Relaxed structures: CaSb2RuO6

A uniaxial stress strained CaSb2RuO6 along [0001]. Positive strain is tensile. Indices refer to the conventional cell of the ordered crystal (R3). The atoms and the rest of the lattice relaxed, so that the only stress is the imposed one.

CaSb2RuO6 (R3), spin-polarized, relaxed in PBEsol:
{"group": "R3", "cell": {"a": 5.767, "c": 14.576}, "sites": [["Ca", "3a", 0, 0, 0.0036], ["O", "9b", 0.0963, 0.7503, 0.5515], ["O", "9b", 0.1031, 0.3909, 0.0612], ["Ru", "3a", 0, 0, 0.4849], ["Sb", "3a", 0, 0, 0.2898], ["Sb", "3a", 0, 0, 0.7948]]}

CaSb2RuO6 (R3), -1.5% uniaxial strain along [0001], spin-polarized, relaxed in PBEsol:
{"group": "R3", "cell": {"a": 5.775, "c": 14.356}, "sites": [["Ca", "3a", 0, 0, 0.9946], ["O", "9b", 0.0136, 0.5877, 0.7811], ["O", "9b", 0.0409, 0.2737, 0.6057], ["Ru", "3a", 0, 0, 0.5144], ["Sb", "3a", 0, 0, 0.2065], ["Sb", "3a", 0, 0, 0.7128]]}

CaSb2RuO6 (R3), -1.5% uniaxial strain along [0001], spin-polarized, relaxed in HSE06 (doubtful):
{"group": "R3", "cell": {"a": 5.884, "c": 15.414}, "sites": [["Ca", "3a", 0, 0, 0.0024], ["O", "9b", 0.0136, 0.5141, 0.7873], ["O", "9b", 0.0463, 0.5103, 0.2715], ["Ru", "3a", 0, 0, 0.517], ["Sb", "3a", 0, 0, 0.1985], ["Sb", "3a", 0, 0, 0.6943]]}

CaSb2RuO6 (R3), -3% uniaxial strain along [0001], spin-polarized, relaxed in PBEsol:
{"group": "R3", "cell": {"a": 5.785, "c": 14.138}, "sites": [["Ca", "3a", 0, 0, 0.0073], ["O", "9b", 0.0897, 0.7417, 0.553], ["O", "9b", 0.0986, 0.3948, 0.0606], ["Ru", "3a", 0, 0, 0.4864], ["Sb", "3a", 0, 0, 0.2847], ["Sb", "3a", 0, 0, 0.7921]]}

CaSb2RuO6 (R3), -3% uniaxial strain along [0001], spin-polarized, relaxed in HSE06 (doubtful):
{"group": "R3", "cell": {"a": 5.898, "c": 15.18}, "sites": [["Ca", "3a", 0, 0, 0.9991], ["O", "9b", 0.1618, 0.8139, 0.5467], ["O", "9b", 0.1705, 0.3816, 0.0615], ["Ru", "3a", 0, 0, 0.4835], ["Sb", "3a", 0, 0, 0.3035], ["Sb", "3a", 0, 0, 0.8007]]}

CaSb2RuO6 (R3), -4.5% uniaxial strain along [0001], spin-polarized, relaxed in PBEsol:
{"group": "R3", "cell": {"a": 5.797, "c": 13.919}, "sites": [["Ca", "3a", 0, 0, 0.0092], ["O", "9b", 0.0873, 0.7384, 0.5536], ["O", "9b", 0.0971, 0.3965, 0.0603], ["Ru", "3a", 0, 0, 0.4872], ["Sb", "3a", 0, 0, 0.2824], ["Sb", "3a", 0, 0, 0.7907]]}

CaSb2RuO6 (R3), -4.5% uniaxial strain along [0001], other dimensions held, spin-polarized, relaxed in PBEsol:
{"group": "R3", "cell": {"a": 5.767, "c": 13.919}, "sites": [["Ca", "3a", 0, 0, 0.0088], ["O", "9b", 0.0846, 0.736, 0.554], ["O", "9b", 0.0944, 0.3963, 0.0606], ["Ru", "3a", 0, 0, 0.4873], ["Sb", "3a", 0, 0, 0.2816], ["Sb", "3a", 0, 0, 0.79]]}
